Relaxed structures: SiC

The amount of Zn in SiC was varied, by putting it in place of one Si atom (site 1 of 8) in cells of 48 and 16 atoms. In each cell the atoms and the lattice relaxed.

Zn substituting for Si (site 1 of 8) in SiC (R3m), 4.17% Zn, spin-polarized, relaxed in r2SCAN:
48
Lattice="-0.0002 5.3457 -0.0035 -4.6299 2.6731 -0.007 -1.5204 0.8778 20.2233" pbc="T T T"
Si -1.537 2.679 -0.001
Si -3.089 5.337 -0.005
C -1.67 0.964 0.71
C -2.962 3.629 0.715
C -4.624 6.096 0.711
Si -1.532 0.884 2.574
Si -3.065 3.561 2.57
Si -4.616 6.22 2.567
C -3.079 1.778 3.205
C -4.616 4.437 3.206
C -1.521 4.452 3.209
Si -3.075 1.775 5.102
Si -4.615 4.444 5.098
Si -1.526 4.447 5.102
C -1.531 0.884 5.735
C -3.071 3.557 5.735
C -4.616 6.227 5.732
Si -1.531 0.884 7.624
Si -3.073 3.557 7.624
Si -4.617 6.229 7.62
C -4.618 2.666 8.246
C -3.073 5.339 8.247
C -1.531 2.665 8.251
Si -4.619 2.667 10.136
Si -1.532 2.667 10.14
Si -3.075 5.339 10.137
C -3.076 1.776 10.762
C -4.62 4.449 10.759
C -1.533 4.449 10.763
Si -3.074 1.775 12.653
Si -4.622 4.45 12.65
Si -1.535 4.45 12.654
C -1.532 0.885 13.285
C -3.08 3.557 13.27
C -4.621 6.234 13.267
Si -1.536 0.887 15.183
Si -3.078 3.559 15.161
Si -4.622 6.232 15.157
C -4.613 2.663 15.779
C -1.536 2.681 15.78
C -3.09 5.335 15.776
Si -4.619 2.667 17.689
Si -1.535 2.669 17.686
Si -3.079 5.34 17.683
C -1.539 0.889 18.192
C -3.076 3.559 18.332
C -4.62 6.23 18.328
Zn -6.133 3.541 20.204

Zn substituting for Si (site 1 of 8) in SiC (R3m), 12.5% Zn, relaxed in r2SCAN:
16
Lattice="-1.536 2.6604 0 1.536 2.6604 0 -1.536 -0.8868 -20.7227" pbc="T T T"
C -1.536 2.66 -19.771
Si -1.536 2.66 -17.907
C -1.536 0.887 -17.27
Si -1.536 0.887 -15.371
C -1.536 2.66 -14.742
Si -1.536 2.66 -12.849
C 0 1.774 -12.226
Si 0 1.774 -10.333
C 0 3.547 -9.709
Si 0 3.547 -7.815
C -1.536 2.66 -7.19
Si -1.536 2.66 -5.294
C 0 1.774 -4.67
Si 0 1.774 -2.753
C -1.536 2.66 -2.153
Zn -1.536 2.66 -0.153

Zn substituting for Si (site 1 of 8) in SiC (R3m), 12.5% Zn, relaxed in PBEsol:
16
Lattice="-1.5363 2.661 0 1.5363 2.661 0 -1.5363 -0.887 -20.6624" pbc="T T T"
C -1.536 2.661 -19.735
Si -1.536 2.661 -17.875
C -1.536 0.887 -17.238
Si -1.536 0.887 -15.341
C -1.536 2.661 -14.712
Si -1.536 2.661 -12.819
C 0 1.774 -12.196
Si 0 1.774 -10.302
C 0 3.548 -9.679
Si 0 3.548 -7.785
C -1.536 2.661 -7.161
Si -1.536 2.661 -5.263
C 0 1.774 -4.644
Si 0 1.774 -2.725
C -1.536 2.661 -2.131
Zn -1.536 2.661 -0.135
